Relaxed structures: PdF5

In PdF5, a fraction x of the Pd atoms was replaced by Ni. Every composition used one cell of 12 atoms with 2 of these sites, and the atoms and the lattice relaxed.

PdF5 (C2/c), relaxed in rev-vdW-DF2 (VASP):
{"group": "C2/c", "cell": {"a": 9.304, "b": 4.848, "c": 7.079, "beta": 111.15}, "sites": [["F", "4e", 0, 0.1803, 0.25], ["F", "8f", 0.0949, 0.3193, 0.9474], ["F", "8f", 0.1955, 0.151, 0.6418], ["Pd", "4a", 0, 0, 0]]}

PdF5 (C2/c), relaxed in LDA (SIESTA):
{"group": "C2/c", "cell": {"a": 8.795, "b": 4.531, "c": 6.885, "beta": 111.34}, "sites": [["F", "4e", 0, 0.1983, 0.25], ["F", "8f", 0.1014, 0.3323, 0.9421], ["F", "8f", 0.2036, 0.1612, 0.6486], ["Pd", "4a", 0, 0, 0]]}

NiF5 (C2/c), spin-polarized, relaxed in rev-vdW-DF2 (VASP):
{"group": "C2/c", "cell": {"a": 9.041, "b": 4.675, "c": 6.697, "beta": 107.68}, "sites": [["F", "4e", 0, 0.1721, 0.25], ["F", "8f", 0.098, 0.3062, 0.9505], ["F", "8f", 0.1802, 0.1647, 0.6271], ["Ni", "4a", 0, 0, 0]]}

NiF5 (C2/c), spin-polarized, relaxed in LDA (SIESTA):
{"group": "C2/c", "cell": {"a": 8.535, "b": 4.35, "c": 6.511, "beta": 108.98}, "sites": [["F", "4e", 0, 0.1914, 0.25], ["F", "8f", 0.1024, 0.3214, 0.9464], ["F", "8f", 0.1899, 0.1702, 0.6373], ["Ni", "4a", 0, 0, 0]]}
